Computed properties of U2CoPtGa (Pmc21)

This crystal was derived from U2Co2Sn (P4/mbm) by replacing 50% of the Co by Pt in an ordered pattern, then replacing Sn by Ga.

How was it computed?
We optimised the atoms and lattice with plane-wave PBEsol in our DFT code, keeping the symmetry. For comparison we relaxed it with the machine-learned potential PET-OMat-S.

Computing times, on virtual CPUs of a shared AMD EPYC server
Method | k-points | One run
PBEsol (our DFT code) | 4×4×9 | 1.7 min on 8 CPUs
r2SCAN (VASP) | 4×4×9 | not given
PET-OMat-S | n/a | under 1 s on 1 CPU
One run is the wall time to compute the 10-atom cell from scratch, at fixed geometry with those k-points, plus any analysis of its bands, orbitals and charges, which differs between methods.

In compounds of U, Np and Pu the orbital moment opposes the spin and is usually the larger, so a spin moment doesn't compare with a measured moment. Several 5f metals to which DFT gives moments, such as δ-Pu and UAl2, really have no magnetic order. Spin-orbit coupling is strong in a 5f shell, and a method leaves it out unless its name or settings say otherwise. PBEsol: Without a Hubbard U, the 5f levels lie too near the Fermi level, and PBEsol's volumes for magnetic 5f compounds are typically 4 to 5% below the measured ones. Bulk U2CoPtGa was computed with parallel spins. At its relaxed geometry under PBEsol, the lower of two antiparallel starts ends within 15 meV per magnetic atom, so the true order is left open.

Where are the atoms?
The crystal is orthorhombic (Pmc21). Its primitive cell in extended XYZ format, in Å:
10
Lattice="6.9709 0 0 0 7.7085 0 0 0 3.2302" pbc="T T T"
Pt 2.654 0.939 0
Pt 0.832 4.794 0
Co 5.704 3.343 0
Co 4.752 7.197 0
Ga 0.23 7.381 0
Ga 3.256 3.527 0
U 2.698 6.141 1.615
U 5.21 5.321 1.615
U 0.787 2.286 1.615
U 5.247 1.467 1.615

What does the calculation predict?
Formation energy (eV/atom): PBEsol gives −0.316, PET-OMat-S gives −0.409
Spin moment per atom (μB): PBEsol gives 0.09
Volume per atom (Å³): PBEsol gives 17.36, PET-OMat-S gives 18.19
Bulk modulus (GPa): PET-OMat-S gives 132

It has no band gap in PBEsol, and the states at the Fermi level are mainly U f. r2SCAN in the program VASP disagrees on the spin moment per atom, giving 0.55 μB. The hybrid HSE06 in our DFT code has no result, as its electronic state failed the program's own checks.

What is known of its stability?
At 0 K, PET-OMat-S finds no imaginary vibration in a supercell of 40 atoms.